Relaxed structures: Ti4Mo2Si5

In Ti4Mo2Si5, one Si atom in 20 (next to 4 Mo, 2 Si and 4 Ti) was replaced by C, Ga or As. All runs used one cell of 44 atoms, in which the atoms and the lattice relaxed.

Ti4Mo2Si5 (C2/c), relaxed in HSE06:
{"group": "C2/c", "cell": {"a": 9.178, "b": 16.392, "c": 4.999, "beta": 123.0}, "sites": [["Mo", "8f", 0.2473, 0.4352, 0.7472], ["Si", "4e", 0, 0, 0.75], ["Si", "8f", 0.0883, 0.4373, 0.0883], ["Si", "8f", 0.2031, 0.214, 0.2032], ["Ti", "4e", 0, 0.3105, 0.75], ["Ti", "4e", 0, 0.3105, 0.25], ["Ti", "8f", 0.1174, 0.1438, 0.6174]]}

C substituting for Si (next to 4 Mo, 2 Si and 4 Ti) in Ti4Mo2Si5 (C2/c), 1 in 20, relaxed in r2SCAN:
44
Lattice="7.6833 0 -4.9953 7.685 0 4.9978 -3.8425 -8.1982 -2.4989" pbc="T T T"
Si 7.011 -7.164 -5.013
Ti 4.714 -5.914 -4.966
Si 6.122 -3.508 -4.993
Mo 1.969 -7.182 -4.907
C 3.841 -8.154 -3.747
Ti 7.684 -5.097 -3.743
Ti 3.841 -3.117 -3.747
Si 7.682 -0.004 -3.73
Mo 5.714 -7.182 -2.586
Mo -1.896 -7.15 -2.491
Si 0.672 -7.164 -2.481
Si 8.336 -7.17 -2.487
Ti 2.969 -5.914 -2.527
Ti 10.616 -5.836 -2.489
Si 5.404 -4.7 -2.496
Si 1.561 -3.508 -2.501
Si 9.239 -3.487 -2.498
Ti 6.805 -2.304 -2.481
Si 4.519 -1.033 -2.514
Mo 9.555 -1.01 -2.404
Ti 0 -5.079 -1.249
Ti 7.684 -5.084 -1.248
Ti 3.843 -3.102 -1.249
Ti 11.525 -3.102 -1.247
Mo 5.813 -1.01 -0.092
Mo 1.895 -7.15 -0.007
Si 7.032 -7.17 -0.009
Ti 4.752 -5.836 -0.007
Si 2.288 -4.702 -0.003
Si 9.964 -4.7 0
Si 6.129 -3.487 0.002
Ti 0.91 -2.358 -0.002
Ti 8.563 -2.304 -0.015
Mo 13.42 -1.054 0.011
Si 3.195 -1.031 0.011
Si 10.849 -1.033 0.018
Ti 7.684 -5.097 1.247
Ti 3.842 -3.119 1.25
Si 7.686 -0.004 1.235
Si 5.396 -4.702 2.502
Ti 6.774 -2.358 2.502
Mo 9.633 -1.054 2.491
Si 4.49 -1.031 2.489
Si 7.685 0 3.749

C substituting for Si (next to 4 Mo, 2 Si and 4 Ti) in Ti4Mo2Si5 (C2/c), 1 in 20, relaxed in PBEsol:
44
Lattice="7.6423 0 -4.9623 7.6443 0 4.9653 -3.8222 -8.166 -2.4827" pbc="T T T"
Si 6.967 -7.129 -4.981
Si 6.091 -3.496 -4.959
Mo 1.959 -7.154 -4.871
Ti 4.679 -5.899 -4.932
C 3.821 -8.121 -3.722
Ti 7.644 -5.076 -3.718
Ti 3.821 -3.107 -3.722
Si 7.641 -0.004 -3.698
Mo 5.683 -7.154 -2.573
Mo -1.885 -7.12 -2.474
Si 0.674 -7.129 -2.463
Si 8.3 -7.136 -2.47
Ti 2.963 -5.899 -2.513
Ti 10.564 -5.815 -2.472
Si 5.376 -4.68 -2.478
Si 1.55 -3.496 -2.486
Si 9.19 -3.474 -2.481
Ti 6.778 -2.288 -2.463
Si 4.501 -1.036 -2.5
Mo 9.502 -1.004 -2.381
Ti 0 -5.057 -1.241
Ti 7.643 -5.065 -1.239
Ti 3.821 -3.09 -1.241
Ti 11.465 -3.09 -1.238
Mo 5.784 -1.004 -0.097
Mo 1.885 -7.12 -0.008
Si 6.986 -7.136 -0.009
Ti 4.722 -5.815 -0.007
Si 2.278 -4.683 -0.003
Si 9.91 -4.68 -0.001
Si 6.096 -3.474 0.002
Ti 0.901 -2.347 -0.001
Ti 8.508 -2.288 -0.016
Mo 13.347 -1.052 0.012
Si 3.17 -1.032 0.011
Si 10.785 -1.036 0.021
Ti 7.642 -5.076 1.239
Ti 3.822 -3.106 1.242
Si 7.646 -0.004 1.219
Si 5.365 -4.683 2.486
Ti 6.743 -2.347 2.485
Mo 9.583 -1.052 2.475
Si 4.474 -1.032 2.473
Si 7.644 0 3.724

C substituting for Si (next to 4 Mo, 2 Si and 4 Ti) in Ti4Mo2Si5 (C2/c), 1 in 20, relaxed in HSE06:
44
Lattice="7.655 0 -4.977 7.6567 0 4.9796 -3.8283 -8.1625 -2.4898" pbc="T T T"
Si 6.983 -7.134 -4.994
Si 6.094 -3.5 -4.975
Mo 1.963 -7.145 -4.887
Ti 4.696 -5.894 -4.941
C 3.827 -8.128 -3.733
Ti 7.655 -5.074 -3.73
Ti 3.827 -3.102 -3.733
Si 7.654 -0.003 -3.708
Mo 5.691 -7.145 -2.579
Mo -1.893 -7.115 -2.482
Si 0.672 -7.134 -2.472
Si 8.314 -7.137 -2.478
Ti 2.958 -5.894 -2.525
Ti 10.58 -5.808 -2.478
Si 5.389 -4.671 -2.488
Si 1.561 -3.5 -2.491
Si 9.208 -3.479 -2.489
Ti 6.782 -2.287 -2.467
Si 4.505 -1.027 -2.504
Mo 9.517 -1.011 -2.39
Ti 0 -5.056 -1.245
Ti 7.656 -5.061 -1.243
Ti 3.829 -3.088 -1.244
Ti 11.482 -3.088 -1.243
Mo 5.794 -1.011 -0.096
Mo 1.892 -7.115 -0.007
Si 6.998 -7.137 -0.008
Ti 4.731 -5.808 -0.008
Si 2.276 -4.675 -0.003
Si 9.922 -4.671 0.001
Si 6.103 -3.479 0.002
Ti 0.904 -2.351 -0.004
Ti 8.53 -2.287 -0.02
Mo 13.375 -1.053 0.012
Si 3.176 -1.028 0.01
Si 10.806 -1.027 0.018
Ti 7.656 -5.074 1.243
Ti 3.828 -3.107 1.245
Si 7.657 -0.003 1.222
Si 5.38 -4.675 2.494
Ti 6.752 -2.351 2.494
Mo 9.593 -1.053 2.481
Si 4.481 -1.028 2.48
Si 7.656 -0.001 3.735

Ga substituting for Si (next to 4 Mo, 2 Si and 4 Ti) in Ti4Mo2Si5 (C2/c), 1 in 20, relaxed in r2SCAN:
44
Lattice="7.7323 0 -5.0218 7.7323 0 5.0218 -3.8662 -8.251 -2.5109" pbc="T T T"
Mo 1.875 -7.154 -5.062
Si 7.042 -7.222 -5.008
Ti 4.783 -5.861 -5.027
Si 6.17 -3.525 -5.023
Ga 3.866 -8.25 -3.766
Ti 7.731 -5.126 -3.766
Ti 3.866 -3.113 -3.766
Si 7.733 0 -3.777
Mo 9.724 -1.098 -2.551
Mo -1.906 -7.18 -2.515
Si 0.69 -7.222 -2.524
Mo 5.858 -7.154 -2.471
Si 8.416 -7.218 -2.51
Ti 2.949 -5.861 -2.506
Ti 10.691 -5.884 -2.509
Si 5.424 -4.721 -2.513
Si 1.563 -3.525 -2.51
Si 9.293 -3.531 -2.509
Ti 6.817 -2.386 -2.513
Si 4.555 -1.029 -2.497
Ti 0 -5.136 -1.255
Ti 7.732 -5.127 -1.255
Ti 3.867 -3.125 -1.254
Ti 11.598 -3.125 -1.257
Mo 1.906 -7.18 0.004
Si 7.049 -7.218 -0.001
Ti 4.774 -5.884 -0.001
Si 2.3 -4.724 -0.001
Si 10.04 -4.721 0.002
Si 6.171 -3.531 -0.001
Ti 0.909 -2.372 0.004
Ti 8.648 -2.386 0.002
Mo 5.74 -1.098 0.04
Mo 13.505 -1.07 -0.005
Si 3.182 -1.033 0.002
Si 10.909 -1.029 -0.014
Ti 7.734 -5.126 1.255
Ti 3.866 -3.126 1.255
Si 7.732 0 1.266
Si 5.432 -4.724 2.511
Ti 6.823 -2.372 2.507
Mo 9.692 -1.07 2.516
Si 4.55 -1.033 2.509
Si 7.732 0 3.766

Ga substituting for Si (next to 4 Mo, 2 Si and 4 Ti) in Ti4Mo2Si5 (C2/c), 1 in 20, relaxed in PBEsol:
44
Lattice="7.6898 0 -4.9895 7.6899 0 4.9896 -3.8449 -8.2203 -2.4948" pbc="T T T"
Si 6.995 -7.189 -4.977
Mo 1.864 -7.125 -5.028
Ti 4.751 -5.84 -4.994
Si 6.137 -3.513 -4.991
Si 7.69 0 -3.751
Ga 3.845 -8.219 -3.742
Ti 7.688 -5.107 -3.742
Ti 3.845 -3.102 -3.742
Si 0.695 -7.189 -2.507
Si 8.377 -7.185 -2.495
Mo -1.894 -7.15 -2.498
Mo 5.826 -7.125 -2.456
Ti 10.639 -5.864 -2.493
Ti 2.939 -5.84 -2.49
Si 5.393 -4.702 -2.497
Si 1.553 -3.513 -2.493
Si 9.241 -3.52 -2.493
Ti 6.785 -2.376 -2.496
Mo 9.672 -1.096 -2.533
Si 4.538 -1.031 -2.482
Ti 0 -5.117 -1.247
Ti 7.69 -5.109 -1.247
Ti 3.846 -3.113 -1.245
Ti 11.534 -3.113 -1.249
Si 7.002 -7.185 0
Mo 1.894 -7.15 0.003
Ti 4.741 -5.864 -0.001
Si 2.289 -4.705 0
Si 9.987 -4.702 0.002
Si 6.139 -3.52 -0.001
Ti 0.897 -2.361 0.004
Ti 8.594 -2.376 0.002
Mo 5.708 -1.096 0.038
Mo 13.429 -1.069 -0.004
Si 3.157 -1.035 0
Si 10.841 -1.031 -0.013
Ti 7.692 -5.107 1.247
Ti 3.845 -3.114 1.247
Si 7.689 0 1.256
Si 5.401 -4.705 2.495
Ti 6.792 -2.361 2.491
Mo 9.64 -1.069 2.499
Si 4.533 -1.035 2.494
Si 7.69 0 3.742

Ga substituting for Si (next to 4 Mo, 2 Si and 4 Ti) in Ti4Mo2Si5 (C2/c), 1 in 20, relaxed in HSE06:
44
Lattice="7.7013 0 -5.0045 7.7013 0 5.0044 -3.8506 -8.2198 -2.5022" pbc="T T T"
Si 7.009 -7.195 -4.992
Mo 1.87 -7.121 -5.047
Ti 4.763 -5.835 -5.011
Si 6.141 -3.518 -5.006
Ga 3.851 -8.219 -3.753
Ti 7.7 -5.106 -3.753
Ti 3.851 -3.102 -3.753
Si 7.702 0 -3.763
Si 0.693 -7.195 -2.515
Si 8.387 -7.192 -2.501
Mo -1.902 -7.147 -2.506
Mo 5.832 -7.121 -2.46
Ti 10.649 -5.86 -2.5
Ti 2.938 -5.835 -2.496
Si 5.406 -4.697 -2.505
Si 1.56 -3.518 -2.501
Si 9.26 -3.525 -2.501
Ti 6.791 -2.381 -2.505
Mo 9.683 -1.1 -2.545
Si 4.542 -1.024 -2.489
Ti 0 -5.117 -1.251
Ti 7.701 -5.108 -1.251
Ti 11.55 -3.114 -1.253
Ti 3.852 -3.114 -1.249
Si 7.016 -7.192 -0.001
Mo 1.902 -7.147 0.004
Ti 4.753 -5.86 -0.002
Si 2.287 -4.699 0
Si 9.996 -4.697 0.002
Si 6.142 -3.525 -0.002
Ti 0.904 -2.364 0.005
Ti 8.612 -2.381 0.003
Mo 5.72 -1.1 0.042
Mo 13.455 -1.072 -0.005
Si 3.164 -1.028 0.001
Si 10.86 -1.024 -0.013
Ti 7.703 -5.106 1.25
Ti 3.851 -3.112 1.251
Si 7.701 0 1.261
Si 5.414 -4.699 2.503
Ti 6.797 -2.364 2.497
Mo 9.649 -1.072 2.507
Si 4.537 -1.028 2.501
Si 7.701 0 3.753

As substituting for Si (next to 4 Mo, 2 Si and 4 Ti) in Ti4Mo2Si5 (C2/c), 1 in 20, relaxed in r2SCAN:
44
Lattice="7.7258 0 -5.0301 7.7259 0 5.0302 -3.8629 -8.2403 -2.5151" pbc="T T T"
Mo 1.903 -7.175 -5.037
Si 7.052 -7.203 -5.04
Ti 4.783 -5.842 -5.046
Si 6.161 -3.516 -5.032
Ti 7.723 -5.118 -3.771
Ti 3.863 -3.13 -3.773
Si 7.726 0 -3.831
Mo -1.905 -7.173 -2.517
Si 0.674 -7.203 -2.505
Mo 5.823 -7.175 -2.508
Si 8.401 -7.205 -2.511
Ti 10.68 -5.865 -2.517
Ti 2.943 -5.842 -2.499
Si 5.426 -4.725 -2.513
Si 1.565 -3.516 -2.513
Si 9.291 -3.52 -2.516
Ti 6.806 -2.4 -2.528
Mo 9.687 -1.067 -2.523
Si 4.536 -1.038 -2.525
Ti 0 -5.112 -1.258
Ti 7.726 -5.116 -1.258
Ti 3.865 -3.122 -1.257
Ti 11.587 -3.122 -1.258
As 7.726 -0.002 -1.258
Mo 1.905 -7.173 0.001
Si 7.051 -7.205 -0.004
Ti 4.772 -5.865 0.002
Si 2.296 -4.719 0.003
Si 10.026 -4.725 -0.002
Si 6.16 -3.52 0.001
Ti 0.909 -2.373 0.001
Ti 8.646 -2.4 0.013
Mo 5.765 -1.067 0.008
Mo 13.494 -1.065 -0.002
Si 3.187 -1.035 0.003
Si 10.916 -1.038 0.01
Si 3.863 -8.239 1.258
Ti 7.729 -5.118 1.256
Ti 3.863 -3.123 1.258
Si 7.725 0 1.316
Si 5.43 -4.719 2.512
Ti 6.817 -2.373 2.514
Mo 9.684 -1.065 2.517
Si 4.539 -1.035 2.512

As substituting for Si (next to 4 Mo, 2 Si and 4 Ti) in Ti4Mo2Si5 (C2/c), 1 in 20, relaxed in PBEsol:
44
Lattice="7.6844 0 -4.998 7.6845 0 4.9981 -3.8423 -8.2071 -2.4991" pbc="T T T"
Si 7.007 -7.167 -5.007
Mo 1.892 -7.145 -5.003
Ti 4.75 -5.824 -5.012
Si 6.129 -3.504 -4.999
Si 7.685 0 -3.802
Ti 7.682 -5.097 -3.747
Ti 3.842 -3.117 -3.749
Si 0.677 -7.167 -2.491
Si 8.364 -7.17 -2.497
Mo -1.893 -7.142 -2.5
Mo 5.793 -7.145 -2.494
Ti 2.935 -5.824 -2.485
Ti 10.628 -5.844 -2.501
Si 5.396 -4.704 -2.497
Si 1.555 -3.504 -2.498
Si 9.24 -3.507 -2.499
Ti 6.776 -2.385 -2.51
Mo 9.636 -1.064 -2.505
Si 4.519 -1.04 -2.507
Ti 0 -5.091 -1.25
Ti 7.684 -5.096 -1.249
Ti 3.843 -3.111 -1.249
Ti 11.526 -3.111 -1.25
As 7.684 -0.001 -1.249
Si 7.005 -7.17 -0.002
Mo 1.893 -7.142 0.001
Ti 4.741 -5.844 0.002
Si 2.285 -4.699 0.003
Si 9.973 -4.704 -0.002
Si 6.129 -3.507 0.001
Ti 0.898 -2.361 0
Ti 8.592 -2.385 0.011
Mo 5.733 -1.064 0.006
Mo 13.42 -1.064 -0.002
Si 3.162 -1.037 0.002
Si 10.85 -1.04 0.008
Si 3.842 -8.206 1.25
Ti 7.687 -5.097 1.248
Ti 3.842 -3.11 1.25
Si 7.684 0 1.304
Si 5.399 -4.699 2.496
Ti 6.786 -2.361 2.499
Mo 9.634 -1.064 2.501
Si 4.522 -1.037 2.497

As substituting for Si (next to 4 Mo, 2 Si and 4 Ti) in Ti4Mo2Si5 (C2/c), 1 in 20, relaxed in HSE06:
44
Lattice="7.696 0 -5.0117 7.6959 0 5.0115 -3.8479 -8.2051 -2.5058" pbc="T T T"
Si 7.02 -7.173 -5.021
Mo 1.9 -7.141 -5.015
Ti 4.763 -5.817 -5.026
Si 6.134 -3.508 -5.014
Ti 7.693 -5.095 -3.757
Ti 3.848 -3.117 -3.759
Si 7.696 0 -3.814
Si 0.676 -7.173 -2.497
Si 8.374 -7.174 -2.502
Mo -1.902 -7.138 -2.506
Mo 5.796 -7.141 -2.503
Ti 2.933 -5.817 -2.491
Ti 10.639 -5.837 -2.508
Si 5.409 -4.698 -2.503
Si 1.562 -3.508 -2.503
Si 9.259 -3.511 -2.507
Ti 6.781 -2.39 -2.518
Mo 9.644 -1.066 -2.511
Si 4.523 -1.033 -2.515
Ti 0 -5.09 -1.253
Ti 7.696 -5.093 -1.253
Ti 3.849 -3.11 -1.252
Ti 11.543 -3.11 -1.254
As 7.696 -0.002 -1.253
Si 7.018 -7.174 -0.004
Mo 1.902 -7.138 0
Ti 4.753 -5.837 0.002
Si 2.283 -4.692 0.003
Si 9.983 -4.698 -0.003
Si 6.133 -3.511 0.001
Ti 0.905 -2.365 0.001
Ti 8.611 -2.39 0.012
Mo 5.748 -1.066 0.005
Mo 13.446 -1.065 -0.001
Si 3.169 -1.03 0.003
Si 10.869 -1.033 0.009
Si 3.848 -8.203 1.253
Ti 7.699 -5.095 1.251
Ti 3.848 -3.11 1.253
Si 7.696 0 1.308
Si 5.413 -4.692 2.502
Ti 6.791 -2.365 2.505
Mo 9.642 -1.065 2.507
Si 4.526 -1.03 2.503
